Lu2ZrO5 (C2/c)

Lu2ZrO5 was derived from Lu2TiO5 (C2/c) by replacing Ti by Zr.

Method
The geometry is from HSE06 (420 eV cutoff) under symmetry constraints. Values from r2SCAN and the machine-learned potential SevenNet-l3i5 follow a separate relaxation.

Computing times, on virtual CPUs of a shared AMD EPYC server
Method | k-points | One run
HSE06 | 4×4×3 | 88 s on 2 CPUs
r2SCAN | 6×6×4 | 1.8 min on 1 CPU
r2SCAN+rVV10 | 6×6×4 | 40 s on 2 CPUs
DD-RSH-CAM | 3×3×2 | 94 s on 1 CPU
SevenNet-l3i5 | n/a | under 1 s on 1 CPU
One run is the wall time to compute the 16-atom cell from scratch, at fixed geometry with those k-points, plus any analysis of its bands, orbitals and charges, which differs between methods. One run of DD-RSH-CAM leaves out the run for its permittivity. Semilocal runs correct the energies, forces and stresses of HSE06 for a coarse k-mesh, and a single run's time leaves them out.

The HSE06 k-mesh is coarse, which can put its gap about 0.05 eV off.

Properties
Property | HSE06 | r2SCAN | SevenNet-l3i5
Band gap (eV) | 5.93 | 4.62 | n/a
Formation energy (eV/atom) | −3.616 | −3.773 | −3.525
Volume per atom (Å³) | 13.73 | 13.69 | 13.94
Bulk modulus (GPa) | n/a | n/a | 156
Harmonic-mean electron mass (m_e) | n/a | 2.063 | n/a
Shear modulus (GPa) | n/a | n/a | 63

In HSE06 the gap is indirect. The hybrid DD-RSH-CAM in a DFT program disagrees on the band gap, giving 7.49 eV.

Stability
At 0 K, HSE06 finds no imaginary vibration at the zone centre.

Structure
The crystal is monoclinic (C2/c). Its primitive cell in POSCAR format:
Lu2ZrO5
1.0
5.7258 -2.737 0.0331
5.7258 2.737 0.0331
-2.9644 0 6.9915
O Zr Lu
10 2 4
Direct
0.8128 0.1872 0.25
0.1872 0.8128 0.75
0.7446 0.4051 0.9527
0.2554 0.5949 0.0473
0.5949 0.2554 0.5473
0.4051 0.7446 0.4527
0.0267 0.3281 0.6493
0.9733 0.6719 0.3507
0.6719 0.9733 0.8507
0.3281 0.0267 0.1493
0 0 0
0 0 0.5
0.6381 0.6362 0.2409
0.3619 0.3638 0.7591
0.3638 0.3619 0.2591
0.6362 0.6381 0.7409

Lu has 6 O at 2.12 to 2.49 Å; Zr has 6 O at 2.08 to 2.16 Å.